Relaxed structures: Ba2PtPdGa6

In Ba2PtPdGa6, one Ga atom in 18 was replaced by Al, Cd or Hg. All runs used one cell of 30 atoms, in which the atoms and the lattice relaxed.

Ba2PtPdGa6 (R-3m), relaxed in PBEsol:
{"group": "R-3m", "cell": {"a": 6.547, "c": 17.759}, "sites": [["Ba", "6c", 0, 0, 0.2052], ["Ga", "18h", 0.0671, 0.5336, 0.2827], ["Pd", "3a", 0, 0, 0], ["Pt", "3b", 0, 0, 0.5]]}

Ba2PtPdGa6 (R-3m), relaxed in HISS:
{"group": "R-3m", "cell": {"a": 6.572, "c": 17.809}, "sites": [["Ba", "6c", 0, 0, 0.2045], ["Ga", "18h", 0.068, 0.534, 0.2832], ["Pd", "3a", 0, 0, 0], ["Pt", "3b", 0, 0, 0.5]]}

Ba2PtPdGa6 (R-3m), relaxed in HSE06:
{"group": "R-3m", "cell": {"a": 6.605, "c": 17.879}, "sites": [["Ba", "6c", 0, 0, 0.2049], ["Ga", "18h", 0.067, 0.5335, 0.2828], ["Pd", "3a", 0, 0, 0], ["Pt", "3b", 0, 0, 0.5]]}

Al substituting for Ga in Ba2PtPdGa6 (R-3m), 1 in 18, relaxed in r2SCAN:
30
Lattice="3.2896 5.6978 0 3.2984 -5.7029 -0.0106 0.0289 -0.0167 -17.8956" pbc="T T T"
Pd 6.615 -0.021 -17.904
Ga 3.325 -3.425 -17.014
Ga 2.018 -1.165 -17.011
Ga 4.628 -1.167 -17.014
Ba 3.322 1.881 -15.593
Pt 3.324 -1.919 -14.922
Ba 0.034 -0.02 -14.235
Ga 2.022 -2.679 -12.832
Ga 4.635 -2.676 -12.838
Ga 3.331 -0.412 -12.832
Pd 3.323 1.88 -11.932
Ga 1.335 0.732 -11.032
Ga 5.311 0.732 -11.027
Ga 3.324 4.176 -11.032
Ba 3.337 -1.927 -9.647
Pt 0.071 -0.041 -8.917
Ba 3.312 1.887 -8.293
Ga 3.304 -4.192 -6.857
Ga 5.283 -0.765 -6.857
Al 1.3 -0.751 -6.843
Pd 3.268 -1.887 -5.997
Ga 3.272 0.401 -5.088
Ga 1.971 2.661 -5.073
Ga 4.578 2.663 -5.088
Ba 6.569 0.006 -3.65
Pt 3.299 1.894 -2.991
Ba 3.29 -1.899 -2.325
Ga 1.985 1.146 -0.901
Ga 4.595 1.146 -0.895
Ga 3.29 3.406 -0.901

Al substituting for Ga in Ba2PtPdGa6 (R-3m), 1 in 18, relaxed in PBEsol:
30
Lattice="3.2729 5.6689 0 3.2768 -5.6711 -0.0064 0.0175 -0.0101 -17.7517" pbc="T T T"
Pd 0.018 -0.011 -17.749
Ga 3.295 -3.41 -16.86
Ga 1.987 -1.147 -16.859
Ga 4.601 -1.148 -16.86
Ba 3.294 1.877 -15.481
Pt 3.294 -1.902 -14.799
Ba 0.023 -0.013 -14.105
Ga 1.991 -2.663 -12.739
Ga 4.607 -2.66 -12.745
Ga 3.302 -0.393 -12.739
Pd 3.295 1.877 -11.836
Ga 1.327 0.741 -10.933
Ga 5.261 0.742 -10.919
Ga 3.295 4.15 -10.933
Ba 3.306 -1.909 -9.578
Pt 0.061 -0.035 -8.849
Ba 3.282 1.885 -8.207
Ga 3.275 -4.156 -6.816
Al 1.299 -0.75 -6.798
Ga 5.237 -0.758 -6.816
Pd 3.252 -1.877 -5.944
Ga 3.256 0.389 -5.031
Ga 1.952 2.652 -5.016
Ga 4.564 2.654 -5.031
Ba 6.533 0.007 -3.634
Pt 3.28 1.886 -2.965
Ba 3.266 -1.886 -2.288
Ga 1.965 1.136 -0.905
Ga 4.579 1.135 -0.898
Ga 3.272 3.399 -0.905

Al substituting for Ga in Ba2PtPdGa6 (R-3m), 1 in 18, relaxed in HSE06:
30
Lattice="3.3004 5.7165 0 3.3071 -5.7203 -0.0093 0.0256 -0.0148 -17.8689" pbc="T T T"
Ga 3.331 -3.445 -16.975
Ga 2.009 -1.16 -16.974
Ga 4.649 -1.162 -16.975
Ba 3.329 1.889 -15.577
Pt 3.329 -1.922 -14.899
Ba 0.03 -0.017 -14.205
Ga 2.013 -2.69 -12.823
Ga 4.654 -2.687 -12.828
Ga 3.336 -0.398 -12.823
Pd 3.33 1.889 -11.913
Ga 1.348 0.74 -11.004
Ga 5.313 0.744 -10.999
Ga 3.334 4.179 -11.004
Ba 3.343 -1.93 -9.638
Pt 0.065 -0.037 -8.906
Ba 3.321 1.894 -8.266
Ga 3.314 -4.194 -6.857
Al 1.314 -0.759 -6.85
Ga 5.289 -0.773 -6.857
Pd 3.274 -1.89 -5.989
Ga 3.284 0.391 -5.067
Ga 1.965 2.676 -5.055
Ga 4.604 2.677 -5.067
Ba 6.594 0.004 -3.657
Pt 3.307 1.902 -2.986
Ba 3.3 -1.905 -2.312
Ga 1.98 1.144 -0.909
Ga 4.619 1.144 -0.906
Ga 3.3 3.429 -0.909
Pd 6.604 -0.002 -0.008

Cd substituting for Ga in Ba2PtPdGa6 (R-3m), 1 in 18, relaxed in r2SCAN:
30
Lattice="3.306 5.7262 0 3.3042 -5.7252 0.0543 -0.1481 0.0855 -17.9758" pbc="T T T"
Pd -0.106 0.061 -17.957
Ga 3.19 -3.351 -17.033
Ga 1.882 -1.087 -17.049
Ga 4.497 -1.087 -17.033
Ba 3.177 1.983 -15.641
Pt 3.174 -1.832 -14.947
Ba 6.479 0.077 -14.255
Ga 1.852 -2.583 -12.87
Ga 4.474 -2.583 -12.854
Ga 3.163 -0.312 -12.87
Pd 3.154 1.996 -11.972
Ga 1.164 0.832 -11.095
Ga 5.148 0.845 -11.082
Ga 3.168 4.303 -11.095
Ba 3.18 -1.836 -9.72
Pt 6.415 0.114 -8.969
Ba 3.078 2.04 -8.281
Ga 3.079 -4.093 -6.96
Ga 5.084 -0.62 -6.96
Cd 1.305 -0.753 -6.812
Pd 3.445 -1.989 -5.799
Ga 3.359 0.365 -5.038
Ga 2.093 2.609 -5.007
Ga 4.67 2.635 -5.038
Ba 0.002 -0.001 -3.688
Pt 3.374 1.869 -2.928
Ba 3.326 -1.921 -2.258
Ga 2.026 1.129 -0.88
Ga 3.341 3.407 -0.88
Ga 4.666 1.124 -0.842

Cd substituting for Ga in Ba2PtPdGa6 (R-3m), 1 in 18, relaxed in PBEsol:
30
Lattice="3.2862 5.6919 0 3.2866 -5.6921 0.0511 -0.1397 0.0807 -17.8258" pbc="T T T"
Pd -0.099 0.057 -17.807
Ga 3.176 -3.346 -16.879
Ga 1.867 -1.078 -16.894
Ga 4.486 -1.078 -16.879
Ba 3.163 1.968 -15.53
Pt 3.161 -1.825 -14.822
Ba 6.449 0.071 -14.121
Ga 1.838 -2.578 -12.775
Ga 4.465 -2.578 -12.761
Ga 3.152 -0.302 -12.775
Pd 3.142 1.981 -11.872
Ga 1.174 0.827 -10.985
Ga 5.119 0.839 -10.983
Ga 3.157 4.261 -10.985
Ba 3.172 -1.831 -9.656
Pt 6.384 0.109 -8.896
Ba 3.078 2.017 -8.2
Ga 3.08 -4.058 -6.917
Ga 5.054 -0.638 -6.917
Cd 1.307 -0.755 -6.777
Pd 3.417 -1.973 -5.737
Ga 3.338 0.353 -4.983
Ga 2.072 2.598 -4.967
Ga 4.649 2.625 -4.983
Ba 0.001 0 -3.678
Pt 3.352 1.86 -2.906
Ba 3.306 -1.909 -2.222
Ga 2.001 1.118 -0.888
Ga 4.648 1.111 -0.852
Ga 3.318 3.4 -0.888

Cd substituting for Ga in Ba2PtPdGa6 (R-3m), 1 in 18, relaxed in HSE06:
30
Lattice="3.3161 5.7436 0 3.3191 -5.7454 0.051 -0.1398 0.0807 -17.9525" pbc="T T T"
Pd -0.103 0.06 -17.929
Ga 3.208 -3.377 -17.002
Ga 1.887 -1.089 -17.022
Ga 4.528 -1.089 -17.002
Ba 3.196 1.984 -15.631
Pt 3.192 -1.843 -14.929
Ba 6.509 0.071 -14.231
Ga 1.855 -2.602 -12.866
Ga 4.506 -2.601 -12.85
Ga 3.181 -0.305 -12.866
Pd 3.168 2 -11.959
Ga 1.185 0.833 -11.066
Ga 5.162 0.849 -11.064
Ga 3.187 4.3 -11.066
Ba 3.21 -1.853 -9.722
Pt 6.437 0.112 -8.96
Ba 3.108 2.035 -8.262
Ga 3.11 -4.097 -6.961
Ga 5.103 -0.645 -6.961
Cd 1.322 -0.763 -6.819
Pd 3.454 -1.994 -5.787
Ga 3.377 0.353 -5.017
Ga 2.094 2.62 -5.006
Ga 4.698 2.643 -5.017
Ba 0.004 -0.002 -3.691
Pt 3.381 1.877 -2.924
Ba 3.341 -1.929 -2.251
Ga 2.018 1.126 -0.891
Ga 4.691 1.121 -0.856
Ga 3.35 3.433 -0.891

Hg substituting for Ga in Ba2PtPdGa6 (R-3m), 1 in 18, relaxed in r2SCAN:
30
Lattice="3.3063 5.7266 0 3.3058 -5.7263 0.0649 -0.1772 0.1023 -17.9909" pbc="T T T"
Pd -0.131 0.075 -17.969
Ga 1.859 -1.073 -17.056
Ga 3.165 -3.337 -17.037
Ga 4.472 -1.073 -17.037
Ba 3.15 1.999 -15.647
Pt 3.148 -1.818 -14.95
Ba 6.448 0.095 -14.264
Ga 1.82 -2.559 -12.874
Ga 4.442 -2.565 -12.85
Ga 3.126 -0.296 -12.874
Pd 3.125 2.014 -11.981
Ga 1.128 0.856 -11.115
Ga 5.12 0.862 -11.109
Ga 3.129 4.322 -11.115
Ba 3.133 -1.809 -9.712
Pt 6.357 0.148 -8.994
Ba 3.058 2.052 -8.273
Ga 3.07 -4.088 -6.972
Ga 5.075 -0.615 -6.972
Hg 1.301 -0.751 -6.815
Pd 3.477 -2.007 -5.782
Ga 3.374 0.356 -5.031
Ga 2.109 2.6 -4.988
Ga 4.686 2.627 -5.031
Ba 0.014 -0.008 -3.703
Pt 3.382 1.865 -2.917
Ba 3.339 -1.928 -2.246
Ga 2.034 1.125 -0.87
Ga 3.349 3.403 -0.87
Ga 4.675 1.118 -0.833

Hg substituting for Ga in Ba2PtPdGa6 (R-3m), 1 in 18, relaxed in PBEsol:
30
Lattice="3.2853 5.6903 0 3.2883 -5.6921 0.0589 -0.1612 0.0931 -17.8358" pbc="T T T"
Pd -0.119 0.069 -17.813
Ga 3.159 -3.335 -16.88
Ga 1.849 -1.068 -16.899
Ga 4.468 -1.068 -16.88
Ba 3.143 1.979 -15.533
Pt 3.143 -1.815 -14.824
Ba 6.426 0.083 -14.129
Ga 1.814 -2.56 -12.778
Ga 4.44 -2.563 -12.756
Ga 3.124 -0.291 -12.778
Pd 3.117 1.994 -11.882
Ga 1.147 0.845 -11.003
Ga 5.097 0.851 -11.006
Ga 3.127 4.274 -11.003
Ba 3.137 -1.811 -9.64
Pt 6.337 0.135 -8.917
Ba 3.063 2.025 -8.194
Ga 3.074 -4.054 -6.923
Ga 5.047 -0.635 -6.923
Hg 1.304 -0.753 -6.783
Pd 3.44 -1.986 -5.721
Ga 3.348 0.346 -4.975
Ga 2.082 2.592 -4.952
Ga 4.66 2.618 -4.975
Ba 0.012 -0.007 -3.693
Pt 3.357 1.855 -2.897
Ba 3.32 -1.917 -2.212
Ga 2.007 1.113 -0.88
Ga 3.325 3.396 -0.88
Ga 4.655 1.106 -0.846

Hg substituting for Ga in Ba2PtPdGa6 (R-3m), 1 in 18, relaxed in HISS:
30
Lattice="3.2994 5.7148 0 3.3061 -5.7186 0.0574 -0.1576 0.091 -17.8863" pbc="T T T"
Pd -0.12 0.069 -17.864
Ga 1.867 -1.078 -16.962
Ga 3.177 -3.346 -16.941
Ga 4.486 -1.078 -16.941
Ba 3.162 1.984 -15.56
Pt 3.161 -1.825 -14.869
Ba 6.458 0.081 -14.186
Ga 1.831 -2.569 -12.805
Ga 4.459 -2.574 -12.784
Ga 3.14 -0.302 -12.805
Pd 3.136 1.999 -11.916
Ga 1.15 0.847 -11.042
Ga 5.125 0.851 -11.043
Ga 3.141 4.295 -11.042
Ba 3.154 -1.821 -9.658
Pt 6.37 0.132 -8.945
Ba 3.086 2.028 -8.223
Ga 3.099 -4.088 -6.931
Ga 5.09 -0.64 -6.931
Hg 1.306 -0.754 -6.772
Pd 3.465 -2.001 -5.761
Ga 3.372 0.35 -5.005
Ga 2.098 2.599 -4.974
Ga 4.683 2.619 -5.005
Ba 0.009 -0.005 -3.679
Pt 3.372 1.863 -2.907
Ba 3.335 -1.925 -2.242
Ga 2.02 1.12 -0.873
Ga 3.34 3.405 -0.873
Ga 4.669 1.114 -0.838

Hg substituting for Ga in Ba2PtPdGa6 (R-3m), 1 in 18, relaxed in HSE06:
30
Lattice="3.315 5.7418 0 3.3201 -5.7447 0.0581 -0.1597 0.0922 -17.9623" pbc="T T T"
Pd -0.12 0.069 -17.941
Ga 3.189 -3.366 -17.005
Ga 1.869 -1.079 -17.025
Ga 4.509 -1.079 -17.005
Ba 3.175 1.995 -15.635
Pt 3.173 -1.832 -14.931
Ba 6.486 0.083 -14.237
Ga 1.833 -2.584 -12.868
Ga 3.154 -0.295 -12.868
Ga 4.483 -2.588 -12.846
Pd 3.148 2.01 -11.966
Ga 1.16 0.853 -11.08
Ga 5.143 0.859 -11.082
Ga 3.156 4.311 -11.08
Ba 3.171 -1.831 -9.707
Pt 6.397 0.134 -8.98
Ba 3.101 2.037 -8.252
Ga 3.114 -4.099 -6.967
Ga 5.107 -0.647 -6.967
Hg 1.319 -0.761 -6.817
Pd 3.477 -2.007 -5.779
Ga 3.385 0.347 -5.015
Ga 2.101 2.615 -4.99
Ga 4.707 2.637 -5.015
Ba 0.01 -0.006 -3.705
Pt 3.384 1.874 -2.919
Ba 3.347 -1.933 -2.239
Ga 2.023 1.123 -0.885
Ga 4.696 1.117 -0.852
Ga 3.354 3.428 -0.885
